Relaxed structures: CdSnSi2O7

In CdSnSi2O7, every Sn atom was replaced by Ge, Hf or Pb. Each began in the structure of CdSnSi2O7, and the atoms and the lattice relaxed within its symmetry.

CdGeSi2O7 (C2), relaxed in PBEsol (VASP):
{"group": "C2", "cell": {"a": 6.632, "b": 8.137, "c": 4.549, "beta": 101.78}, "sites": [["Cd", "2a", 0, 0.7203, 0], ["Ge", "2a", 0, 0.3259, 0], ["O", "2b", 0, 0.9185, 0.5], ["O", "4c", 0.1178, 0.5028, 0.2695], ["O", "4c", 0.1665, 0.1692, 0.2406], ["O", "4c", 0.2217, 0.3506, 0.8016], ["Si", "4c", 0.2124, 0.9951, 0.4162]]}

CdHfSi2O7 (C2), relaxed in PBEsol (VASP):
{"group": "C2", "cell": {"a": 6.787, "b": 8.564, "c": 4.735, "beta": 102.66}, "sites": [["Cd", "2a", 0, 0.7097, 0], ["Hf", "2a", 0, 0.3205, 0], ["O", "2b", 0, 0.9437, 0.5], ["O", "4c", 0.1173, 0.5024, 0.2831], ["O", "4c", 0.1864, 0.1606, 0.2376], ["O", "4c", 0.239, 0.3541, 0.7951], ["Si", "4c", 0.2123, 0.9959, 0.4148]]}

CdPbSi2O7 (C2), relaxed in PBEsol (VASP):
{"group": "C2", "cell": {"a": 6.845, "b": 8.766, "c": 4.739, "beta": 102.26}, "sites": [["Cd", "2a", 0, 0.7047, 0], ["O", "2b", 0, 0.9663, 0.5], ["O", "4c", 0.1165, 0.5045, 0.2848], ["O", "4c", 0.2142, 0.1568, 0.2327], ["O", "4c", 0.2493, 0.3482, 0.7817], ["Pb", "2a", 0, 0.3157, 0], ["Si", "4c", 0.2148, 0.9971, 0.4139]]}

CdGeSi2O7 (C2), held on the lattice of CdSnSi2O7, relaxed in PBEsol (VASP):
{"group": "C2", "cell": {"a": 6.775, "b": 8.541, "c": 4.679, "beta": 102.39}, "sites": [["Cd", "2a", 0, 0.7092, 0], ["Ge", "2a", 0, 0.3256, 0], ["O", "2b", 0, 0.9322, 0.5], ["O", "4c", 0.1173, 0.4974, 0.2779], ["O", "4c", 0.1692, 0.1668, 0.237], ["O", "4c", 0.2302, 0.3562, 0.8122], ["Si", "4c", 0.2102, 0.9961, 0.4089]]}
